Relaxed structures: In3AlSb4

In In3AlSb4, one Sb atom in 16 (site 7 of 8) was replaced by Si or Sn. All runs used one cell of 32 atoms, in which the atoms and the lattice relaxed.

In3AlSb4 (Cm), relaxed in r2SCAN:
{"group": "Cm", "cell": {"a": 29.905, "b": 4.567, "c": 7.912, "beta": 95.09}, "sites": [["Al", "2a", 0.251, 0, 0.7498], ["Al", "2a", 0.4984, 0, 0.5], ["In", "2a", 0.0013, 0, 0.9997], ["In", "2a", 0.1236, 0, 0.3809], ["In", "2a", 0.1267, 0.5, 0.8696], ["In", "2a", 0.2484, 0.5, 0.2492], ["In", "2a", 0.3751, 0, 0.1243], ["In", "2a", 0.3752, 0.5, 0.6258], ["Sb", "2a", 0.0883, 0.5, 0.5305], ["Sb", "2a", 0.0961, 0, 0.0317], ["Sb", "2a", 0.2187, 0, 0.4206], ["Sb", "2a", 0.222, 0.5, 0.893], ["Sb", "2a", 0.3411, 0, 0.7799], ["Sb", "2a", 0.343, 0.5, 0.2813], ["Sb", "2a", 0.4701, 0, 0.1666], ["Sb", "2a", 0.4705, 0.5, 0.6472]]}

In3AlSb4 (Cm), relaxed in PBEsol:
{"group": "Cm", "cell": {"a": 29.734, "b": 4.546, "c": 7.873, "beta": 95.09}, "sites": [["Al", "2a", 0.0017, 0.5, 0.4999], ["Al", "2a", 0.249, 0.5, 0.2499], ["In", "2a", 0.1247, 0, 0.3743], ["In", "2a", 0.1249, 0.5, 0.8758], ["In", "2a", 0.2517, 0, 0.7508], ["In", "2a", 0.3733, 0, 0.1306], ["In", "2a", 0.3763, 0.5, 0.6191], ["In", "2a", 0.4987, 0.5, 0.0003], ["Sb", "2a", 0.0294, 0, 0.3524], ["Sb", "2a", 0.0298, 0.5, 0.8338], ["Sb", "2a", 0.1569, 0, 0.7187], ["Sb", "2a", 0.1588, 0.5, 0.2202], ["Sb", "2a", 0.278, 0, 0.1066], ["Sb", "2a", 0.2812, 0.5, 0.5796], ["Sb", "2a", 0.4038, 0.5, 0.9683], ["Sb", "2a", 0.4116, 0, 0.4696]]}

In3AlSb4 (started in Cm), relaxed in HSE06:
32
Lattice="-0.6981 4.5588 7.8686 0.6991 4.5576 -7.8677 -14.952 -2.2808 0.0057" pbc="T T T"
Sb -4.191 4.557 -5.653
In -10.819 2.277 -4.868
Sb -8.006 2.278 -4.558
Al 0.308 2.279 -3.934
Sb -11.975 4.557 -3.688
In -3.469 4.557 -2.944
Sb -0.635 4.558 -2.775
Al -7.27 2.278 -1.966
Al -7.27 6.836 -1.965
Sb -4.595 2.278 -1.729
Sb -4.595 6.836 -1.729
In -11.073 -0.002 -1.02
In -11.073 4.557 -1.02
Sb -8.243 -0.001 -0.837
Sb -8.242 4.557 -0.837
In -14.914 2.278 0.004
In -14.913 6.836 0.004
Sb -12.105 2.278 0.254
Sb -12.104 6.836 0.255
In -3.821 2.279 0.981
In -3.82 6.837 0.981
Sb -1.012 2.279 1.311
Sb -1.011 6.837 1.311
In -7.695 0 1.964
In -7.694 4.558 1.964
Sb -4.889 4.558 2.215
In -11.518 2.278 3
Sb -8.705 2.279 3.311
Al -0.391 2.279 3.934
Sb -12.673 4.557 4.18
In -4.167 4.558 4.924
Sb -1.334 4.558 5.093

Si substituting for Sb (site 7 of 8) in In3AlSb4 (Cm), 1 in 16, relaxed in r2SCAN:
32
Lattice="-0.7057 4.5122 7.8465 0.7044 4.5274 -7.8554 -14.9339 -2.2577 0.0221" pbc="T T T"
In -6.756 4.526 -5.873
Si -4.187 4.528 -5.635
In -10.765 2.272 -4.848
Sb -7.962 2.301 -4.548
Al 0.311 2.267 -3.931
Sb -11.971 4.529 -3.67
In -3.516 4.521 -3.131
Sb -0.679 4.522 -2.789
Al -7.239 2.25 -1.959
Sb -4.575 2.297 -1.705
Sb -4.578 6.75 -1.709
In -11.028 0.006 -1.001
In -11.041 4.514 -1.015
Sb -8.209 0.005 -0.789
Sb -8.222 4.521 -0.823
In -0.019 4.518 -0.023
In -14.904 6.781 0.011
Sb -12.135 2.262 0.263
Sb -12.097 6.782 0.265
In -3.895 2.094 1.054
In -3.894 6.942 1.052
Sb -1.067 2.253 1.311
Sb -1.064 6.787 1.309
In -7.663 4.518 1.979
Sb -4.861 4.519 2.175
In -11.476 2.253 2.991
Sb -8.672 2.225 3.299
Al -0.408 2.25 3.918
Sb -12.657 4.519 4.184
In -4.206 4.514 4.907
Sb -1.36 4.517 5.078
Al -7.95 2.266 5.89

Si substituting for Sb (site 7 of 8) in In3AlSb4 (Cm), 1 in 16, relaxed in PBEsol:
32
Lattice="-0.7014 4.4922 7.8081 0.7007 4.5003 -7.8128 -14.8535 -2.247 0.0206" pbc="T T T"
In -6.722 4.499 -5.843
Si -4.165 4.501 -5.603
In -10.707 2.258 -4.823
Sb -7.918 2.288 -4.528
Al 0.305 2.253 -3.91
Sb -11.905 4.502 -3.649
In -3.496 4.497 -3.112
Sb -0.679 4.496 -2.769
Al -7.199 2.237 -1.948
Sb -4.544 2.287 -1.692
Sb -4.547 6.71 -1.694
In -10.968 0.007 -0.997
In -10.978 4.49 -1.008
Sb -8.166 0.003 -0.782
Sb -8.175 4.496 -0.813
In -0.018 4.496 -0.021
In -14.823 6.744 0.013
Sb -12.07 2.249 0.263
Sb -12.032 6.745 0.265
In -3.874 2.083 1.05
In -3.873 6.908 1.049
Sb -1.063 2.241 1.301
Sb -1.061 6.751 1.302
In -7.619 4.495 1.972
Sb -4.83 4.496 2.162
In -11.411 2.242 2.977
Sb -8.623 2.211 3.279
Al -0.41 2.242 3.9
Sb -12.587 4.495 4.164
In -4.188 4.493 4.883
Sb -1.359 4.496 5.056
Al -7.905 2.257 5.861

Si substituting for Sb (site 7 of 8) in In3AlSb4 (Cm), 1 in 16, relaxed in HSE06:
32
Lattice="-0.7013 4.5245 7.8324 0.7045 4.515 -7.8266 -14.9263 -2.265 0.015" pbc="T T T"
In -6.759 4.513 -5.849
Si -4.188 4.515 -5.616
In -10.762 2.259 -4.834
Sb -7.959 2.287 -4.538
Al 0.317 2.263 -3.915
Sb -11.955 4.514 -3.659
In -3.508 4.518 -3.111
Sb -0.675 4.516 -2.776
Al -7.236 2.244 -1.95
Sb -4.571 2.288 -1.698
Sb -4.573 6.744 -1.695
In -11.026 0.001 -0.996
In -11.037 4.51 -1.003
Sb -8.209 -0.003 -0.79
Sb -8.218 4.514 -0.816
In -0.016 4.521 -0.012
In -14.894 6.775 0.02
Sb -12.127 2.255 0.26
Sb -12.09 6.775 0.268
In -3.886 2.1 1.059
In -3.884 6.941 1.062
Sb -1.062 2.254 1.309
Sb -1.058 6.788 1.314
In -7.658 4.518 1.982
Sb -4.86 4.519 2.172
In -11.47 2.253 2.985
Sb -8.666 2.224 3.288
Al -0.399 2.258 3.913
Sb -12.639 4.517 4.175
In -4.197 4.522 4.899
Sb -1.355 4.524 5.068
Al -7.944 2.272 5.878

Sn substituting for Sb (site 7 of 8) in In3AlSb4 (Cm), 1 in 16, relaxed in r2SCAN:
32
Lattice="-0.7175 4.5288 7.909 0.7176 4.5296 -7.9094 -15.0172 -2.2647 0.0364" pbc="T T T"
Sn -4.232 4.53 -5.654
In -10.867 2.258 -4.868
Sb -8.054 2.272 -4.562
Al 0.297 2.266 -3.952
Sb -12.03 4.531 -3.677
In -3.467 4.529 -2.995
Sb -0.633 4.531 -2.769
Al -7.303 2.257 -1.966
Sb -4.617 2.281 -1.722
Sb -4.616 6.777 -1.724
In -11.117 -0.005 -1.021
In -11.104 4.534 -1.009
Sb -8.292 -0.002 -0.821
Sb -8.27 4.531 -0.819
In -14.932 2.266 0.025
In -14.972 6.793 0.033
Sb -12.128 2.264 0.289
Sb -12.158 6.794 0.285
In -3.814 2.218 0.985
In -3.82 6.84 0.982
Sb -1.008 2.279 1.324
Sb -1.015 6.78 1.321
In -7.703 -0.001 1.983
In -7.735 4.529 1.994
Sb -4.916 4.529 2.224
In -11.575 2.272 3.047
Sb -8.764 2.257 3.349
Al -0.404 2.264 3.96
Sb -12.771 4.527 4.228
In -4.213 4.529 4.953
Sb -1.37 4.527 5.13
Al -8.016 2.271 5.943

Sn substituting for Sb (site 7 of 8) in In3AlSb4 (Cm), 1 in 16, relaxed in PBEsol:
32
Lattice="-0.7017 4.5253 7.8465 0.703 4.5195 -7.843 -14.9331 -2.2632 0.014" pbc="T T T"
Sn -4.219 4.518 -5.624
In -10.812 2.251 -4.841
Sb -8.015 2.264 -4.542
Al 0.283 2.259 -3.92
Sb -11.965 4.522 -3.665
In -3.444 4.523 -2.972
Sb -0.631 4.523 -2.745
Al -7.262 2.254 -1.959
Sb -4.588 2.277 -1.714
Sb -4.585 6.764 -1.713
In -11.054 -0.007 -1.031
In -11.04 4.526 -1.014
Sb -8.246 -0.004 -0.827
Sb -8.223 4.523 -0.822
In -14.844 2.26 0.01
In -14.889 6.781 0.017
Sb -12.055 2.258 0.268
Sb -12.089 6.782 0.264
In -3.798 2.219 0.99
In -3.801 6.827 0.988
Sb -1.002 2.276 1.305
Sb -1.008 6.769 1.303
In -7.665 -0.001 1.958
In -7.684 4.523 1.972
Sb -4.88 4.523 2.195
In -11.503 2.27 3.012
Sb -8.709 2.255 3.306
Al -0.399 2.264 3.928
Sb -12.695 4.521 4.174
In -4.185 4.523 4.911
Sb -1.358 4.522 5.089
Al -7.959 2.268 5.887

Sn substituting for Sb (site 7 of 8) in In3AlSb4 (Cm), 1 in 16, relaxed in HSE06:
32
Lattice="-0.6975 4.546 7.8497 0.7001 4.5422 -7.8473 -15.044 -2.2763 -0.0025" pbc="T T T"
Sn -4.275 4.54 -5.645
In -10.897 2.26 -4.856
Sb -8.087 2.27 -4.552
Al 0.3 2.269 -3.924
Sb -12.053 4.542 -3.682
In -3.457 4.544 -2.968
Sb -0.633 4.546 -2.758
Al -7.321 2.264 -1.967
Sb -4.633 2.284 -1.723
Sb -4.63 6.803 -1.723
In -11.137 -0.008 -1.037
In -11.126 4.545 -1.022
Sb -8.315 -0.004 -0.841
Sb -8.293 4.543 -0.837
In -14.956 2.268 -0.005
In -14.994 6.812 -0.003
Sb -12.183 6.813 0.248
Sb -12.155 2.267 0.251
In -3.812 2.238 0.997
In -3.813 6.847 0.994
Sb -1.006 2.285 1.304
Sb -1.009 6.804 1.302
In -7.729 -0.004 1.957
In -7.741 4.543 1.965
Sb -4.924 4.543 2.191
In -11.585 2.278 2.999
Sb -8.777 2.267 3.299
Al -0.38 2.276 3.928
Sb -12.778 4.54 4.163
In -4.197 4.545 4.909
Sb -1.357 4.544 5.081
Al -8.016 2.276 5.882
